Relaxed structures: IrGa4Al

In IrGa4Al, one Ga atom in 16 was replaced by Li, Si or Sn. All runs used one cell of 24 atoms, in which the atoms and the lattice relaxed.

IrGa4Al (I4/mcm), relaxed in SOGGA (VASP):
{"group": "I4/mcm", "cell": {"a": 6.327, "c": 9.719}, "sites": [["Al", "4c", 0, 0, 0], ["Ga", "16l", 0.1493, 0.3507, 0.1404], ["Ir", "4a", 0, 0, 0.25]]}

Li substituting for Ga in IrGa4Al (I4/mcm), 1 in 16, relaxed in r2SCAN (our DFT code):
24
Lattice="-0.0284 6.4257 -0.0209 6.4257 -0.0284 -0.0209 0.0318 0.0318 -9.6383" pbc="T T T"
Al 3.159 3.264 -9.655
Al 0.037 6.386 -9.655
Ga 2.23 0.975 -8.254
Ga 5.211 1.984 -8.339
Li 0.88 4.107 -8.29
Ga 4.174 5.429 -8.274
Ir 6.411 0.059 -7.233
Ir 3.286 3.184 -7.233
Ga 2.16 5.387 -6.291
Ga 0.98 2.367 -6.186
Ga 5.566 4.178 -6.207
Ga 4.162 0.935 -6.084
Al 0.062 0.083 -4.814
Al 3.281 3.26 -4.835
Ga 1.01 2.303 -3.497
Ga 5.502 4.209 -3.518
Ga 2.254 5.481 -3.496
Ga 4.244 1.016 -3.437
Ir 0.032 0.07 -2.403
Ir 3.268 3.23 -2.424
Ga 0.923 4.15 -1.481
Ga 2.282 0.971 -1.403
Ga 4.17 5.48 -1.424
Ga 5.501 2.274 -1.323

Li substituting for Ga in IrGa4Al (I4/mcm), 1 in 16, relaxed in PBEsol (our DFT code):
24
Lattice="-0.0405 6.3585 -0.0108 6.3585 -0.0405 -0.0108 0.0159 0.0159 -9.7272" pbc="T T T"
Al 3.086 3.231 -9.735
Al 0.031 6.285 -9.735
Ga 2.214 0.938 -8.352
Ga 5.128 1.928 -8.436
Li 0.843 4.043 -8.358
Ga 4.097 5.373 -8.362
Ir 6.335 0.038 -7.288
Ir 3.238 3.136 -7.288
Ga 5.477 4.125 -6.251
Ga 2.121 5.321 -6.33
Ga 0.966 2.318 -6.24
Ga 4.094 0.894 -6.121
Al 0.054 0.079 -4.855
Al 3.238 3.213 -4.866
Ga 4.178 0.979 -3.474
Ga 0.992 2.273 -3.514
Ga 5.431 4.151 -3.525
Ga 2.229 5.429 -3.524
Ir 0.022 0.064 -2.426
Ir 3.223 3.181 -2.437
Ga 0.913 4.113 -1.457
Ga 2.266 0.944 -1.39
Ga 4.103 5.425 -1.401
Ga 5.423 2.224 -1.326

Li substituting for Ga in IrGa4Al (I4/mcm), 1 in 16, relaxed in SOGGA (VASP):
24
Lattice="-0.0437 6.3182 -0.0008 6.3182 -0.0437 -0.0008 0.0006 0.0006 -9.7397" pbc="T T T"
Al 3.049 3.197 -9.738
Al 0.017 6.23 -9.738
Ga 5.075 1.894 -8.45
Ga 2.187 0.919 -8.36
Li 0.817 3.998 -8.357
Ga 4.056 5.324 -8.361
Ir 6.281 0.028 -7.287
Ir 3.209 3.1 -7.287
Ga 2.093 5.274 -6.325
Ga 0.955 2.288 -6.237
Ga 5.425 4.092 -6.238
Ga 4.052 0.871 -6.117
Al 0.045 0.07 -4.861
Al 3.207 3.183 -4.862
Ga 4.148 0.967 -3.468
Ga 0.981 2.25 -3.511
Ga 5.387 4.118 -3.512
Ga 2.212 5.393 -3.522
Ir 0.024 0.056 -2.43
Ir 3.194 3.161 -2.431
Ga 2.252 0.937 -1.385
Ga 0.906 4.087 -1.449
Ga 4.074 5.389 -1.386
Ga 5.381 2.2 -1.322

Li substituting for Ga in IrGa4Al (I4/mcm), 1 in 16, relaxed in HSE06 (our DFT code):
24
Lattice="-0.0236 6.4481 -0.0255 6.4481 -0.0236 -0.0255 0.0389 0.0389 -9.6182" pbc="T T T"
Al 3.179 3.299 -9.634
Al 0.063 6.415 -9.634
Ga 5.249 2.013 -8.311
Li 0.871 4.107 -8.3
Ga 2.236 0.999 -8.223
Ga 4.211 5.448 -8.248
Ir 6.435 0.059 -7.22
Ir 3.295 3.199 -7.22
Ga 2.127 5.363 -6.308
Ga 0.988 2.371 -6.175
Ga 5.583 4.201 -6.201
Ga 4.202 0.966 -6.074
Al 0.072 0.082 -4.801
Al 3.294 3.284 -4.826
Ga 1.03 2.303 -3.495
Ga 5.515 4.242 -3.52
Ga 2.269 5.504 -3.506
Ga 4.275 1.039 -3.43
Ir 0.037 0.077 -2.394
Ir 3.289 3.249 -2.419
Ga 0.939 4.174 -1.506
Ga 2.281 0.996 -1.402
Ga 4.209 5.493 -1.427
Ga 5.526 2.29 -1.321

Si substituting for Ga in IrGa4Al (I4/mcm), 1 in 16, relaxed in r2SCAN (our DFT code):
24
Lattice="0.0256 6.4017 0.0036 6.4017 0.0256 0.0036 -0.0054 -0.0054 -9.6394" pbc="T T T"
Ga 2.258 0.968 -8.29
Ga 5.529 2.341 -8.284
Ga 4.181 5.471 -8.287
Si 0.969 4.157 -8.175
Ir 3.15 3.249 -7.251
Ir 0.061 6.338 -7.251
Ga 4.176 0.988 -6.235
Ga 0.948 2.224 -6.156
Ga 5.438 4.162 -6.153
Ga 2.292 5.48 -6.146
Al 3.197 3.194 -4.821
Al 6.407 6.411 -4.818
Ga 0.939 2.245 -3.46
Ga 5.459 4.152 -3.457
Ga 4.155 0.967 -3.443
Ga 2.238 5.426 -3.426
Ir 3.189 3.204 -2.409
Ir 6.418 6.403 -2.405
Ga 2.233 0.97 -1.384
Ga 5.479 2.291 -1.393
Ga 4.184 5.447 -1.381
Ga 0.946 4.134 -1.3
Al 0.011 0.024 -0.012
Al 3.237 3.224 -0.009

Si substituting for Ga in IrGa4Al (I4/mcm), 1 in 16, relaxed in PBEsol (our DFT code):
24
Lattice="0.0236 6.3285 -0.0012 6.3285 0.0236 -0.0012 0.0018 0.0018 -9.7427" pbc="T T T"
Ga 2.24 0.962 -8.394
Ga 5.469 2.316 -8.394
Ga 4.138 5.416 -8.395
Si 0.97 4.122 -8.286
Ir 3.122 3.22 -7.334
Ir 0.067 6.275 -7.334
Ga 4.138 0.986 -6.295
Ga 0.937 2.204 -6.219
Ga 5.38 4.113 -6.22
Ga 2.28 5.432 -6.203
Al 3.157 3.16 -4.88
Al 6.336 6.333 -4.881
Ga 4.103 0.951 -3.511
Ga 0.932 2.216 -3.511
Ga 5.392 4.108 -3.512
Ga 2.22 5.372 -3.485
Ir 3.156 3.168 -2.439
Ir 6.344 6.332 -2.44
Ga 2.21 0.959 -1.375
Ga 5.408 2.255 -1.39
Ga 4.135 5.386 -1.376
Ga 0.934 4.086 -1.304
Al 0.008 0.016 -0.01
Al 3.192 3.184 -0.011

Si substituting for Ga in IrGa4Al (I4/mcm), 1 in 16, relaxed in SOGGA (VASP):
24
Lattice="0.0233 6.2932 -0.001 6.2932 0.0233 -0.001 0.0016 0.0016 -9.7429" pbc="T T T"
Ga 2.225 0.96 -8.395
Ga 5.434 2.299 -8.396
Ga 4.118 5.383 -8.396
Si 0.964 4.099 -8.288
Ir 3.11 3.2 -7.333
Ir 0.065 6.245 -7.333
Ga 4.122 0.987 -6.291
Ga 0.935 2.192 -6.219
Ga 5.35 4.093 -6.22
Ga 2.267 5.402 -6.204
Al 3.138 3.144 -4.879
Al 6.302 6.296 -4.88
Ga 4.083 0.948 -3.517
Ga 0.928 2.201 -3.514
Ga 5.359 4.087 -3.515
Ga 2.205 5.34 -3.489
Ir 3.138 3.15 -2.438
Ir 6.308 6.296 -2.439
Ga 2.192 0.958 -1.37
Ga 5.371 2.237 -1.386
Ga 4.116 5.35 -1.372
Ga 0.928 4.063 -1.306
Al 0.008 0.013 -0.009
Al 3.171 3.166 -0.01

Si substituting for Ga in IrGa4Al (I4/mcm), 1 in 16, relaxed in HSE06 (our DFT code):
24
Lattice="0.0279 6.4344 0.0069 6.4344 0.0279 0.0069 -0.0105 -0.0105 -9.589" pbc="T T T"
Ga 2.25 0.98 -8.245
Ga 5.556 2.352 -8.236
Ga 4.211 5.481 -8.238
Si 0.986 4.189 -8.129
Ir 3.168 3.262 -7.208
Ir 0.059 6.371 -7.208
Ga 4.208 1.005 -6.201
Ga 0.976 2.217 -6.127
Ga 5.448 4.207 -6.12
Ga 2.292 5.495 -6.113
Al 3.214 3.213 -4.79
Al 6.444 6.445 -4.783
Ga 4.182 0.979 -3.424
Ga 0.954 2.239 -3.434
Ga 5.47 4.185 -3.427
Ga 2.237 5.441 -3.404
Ir 3.2 3.22 -2.391
Ir 6.451 6.431 -2.384
Ga 2.234 0.982 -1.374
Ga 5.49 2.287 -1.395
Ga 4.213 5.465 -1.367
Ga 0.962 4.166 -1.293
Al 0.006 0.017 -0.011
Al 3.248 3.237 -0.004

Sn substituting for Ga in IrGa4Al (I4/mcm), 1 in 16, relaxed in r2SCAN (our DFT code):
24
Lattice="-0.0033 6.4867 -0.0288 6.4867 -0.0033 -0.0288 0.0449 0.0449 -9.6413" pbc="T T T"
Sn 0.951 4.196 -8.403
Ga 2.318 0.995 -8.268
Ga 4.237 5.559 -8.297
Ga 5.499 2.254 -8.233
Ir 6.511 0.033 -7.252
Ir 3.278 3.266 -7.252
Ga 4.232 0.987 -6.179
Ga 5.501 4.241 -6.174
Ga 2.322 5.567 -6.18
Ga 0.999 2.259 -6.145
Al 6.499 6.47 -4.872
Al 3.228 3.258 -4.844
Ga 4.229 0.984 -3.481
Ga 0.999 2.264 -3.466
Ga 5.506 4.24 -3.495
Ga 2.312 5.557 -3.472
Ir 0.014 0.017 -2.413
Ir 3.258 3.255 -2.442
Ga 5.542 2.297 -1.473
Ga 0.998 4.243 -1.537
Ga 2.285 0.984 -1.38
Ga 4.225 5.527 -1.409
Al 6.439 0.158 -0.039
Al 3.403 3.194 -0.039

Sn substituting for Ga in IrGa4Al (I4/mcm), 1 in 16, relaxed in PBEsol (our DFT code):
24
Lattice="-0.0073 6.3958 -0.0359 6.3958 -0.0073 -0.0359 0.0541 0.0541 -9.7794" pbc="T T T"
Sn 0.929 4.131 -8.549
Ga 2.29 0.98 -8.401
Ga 5.406 2.205 -8.372
Ga 4.174 5.484 -8.437
Ir 6.421 0.033 -7.36
Ir 3.234 3.219 -7.36
Ga 4.175 0.973 -6.251
Ga 5.444 4.175 -6.262
Ga 2.284 5.485 -6.271
Ga 0.981 2.249 -6.226
Al 6.412 6.388 -4.955
Al 3.194 3.218 -4.92
Ga 5.435 4.177 -3.575
Ga 2.283 5.484 -3.554
Ga 4.174 0.972 -3.544
Ga 0.983 2.241 -3.539
Ir 3.217 3.215 -2.485
Ir 0.021 0.023 -2.449
Ga 5.483 2.281 -1.472
Ga 0.989 4.191 -1.542
Ga 2.264 0.972 -1.389
Ga 4.166 5.458 -1.425
Al 6.363 0.138 -0.049
Al 3.339 3.161 -0.049

Sn substituting for Ga in IrGa4Al (I4/mcm), 1 in 16, relaxed in SOGGA (VASP):
24
Lattice="-0.0075 6.3582 -0.0353 6.3582 -0.0075 -0.0353 0.053 0.053 -9.7851" pbc="T T T"
Sn 0.92 4.103 -8.558
Ga 2.273 0.976 -8.409
Ga 5.366 2.183 -8.379
Ga 4.151 5.448 -8.445
Ir 3.21 3.201 -7.363
Ir 6.376 6.386 -7.398
Ga 4.152 0.969 -6.251
Ga 5.409 4.152 -6.265
Ga 2.266 5.449 -6.274
Ga 0.976 2.234 -6.229
Al 6.375 6.353 -4.956
Al 3.177 3.2 -4.921
Ga 5.404 4.156 -3.58
Ga 2.268 5.45 -3.56
Ga 4.153 0.97 -3.547
Ga 0.98 2.229 -3.544
Ir 3.201 3.197 -2.485
Ir 0.021 0.025 -2.45
Ga 5.452 2.269 -1.466
Ga 0.99 4.172 -1.535
Ga 2.247 0.969 -1.387
Ga 4.145 5.422 -1.422
Al 6.325 0.13 -0.048
Al 3.313 3.142 -0.048

Sn substituting for Ga in IrGa4Al (I4/mcm), 1 in 16, relaxed in HSE06 (our DFT code):
24
Lattice="-0.0022 6.5154 -0.011 6.5154 -0.0022 -0.011 0.0188 0.0188 -9.6016" pbc="T T T"
Sn 0.94 4.199 -8.32
Ga 2.302 0.987 -8.239
Ga 5.497 2.239 -8.197
Ga 4.244 5.558 -8.25
Ir 6.519 0.021 -7.206
Ir 3.279 3.26 -7.206
Ga 4.245 0.986 -6.137
Ga 1.023 2.214 -6.121
Ga 5.47 4.28 -6.132
Ga 2.313 5.571 -6.146
Al 3.221 3.258 -4.804
Al 6.515 6.477 -4.815
Ga 4.252 0.994 -3.44
Ga 0.999 2.255 -3.435
Ga 5.512 4.256 -3.446
Ga 2.314 5.572 -3.442
Ir 0.011 0.007 -2.402
Ir 3.264 3.268 -2.413
Ga 1.012 4.271 -1.502
Ga 2.28 0.996 -1.369
Ga 5.547 2.289 -1.437
Ga 4.253 5.537 -1.38
Al 6.475 0.137 -0.021
Al 3.396 3.216 -0.021
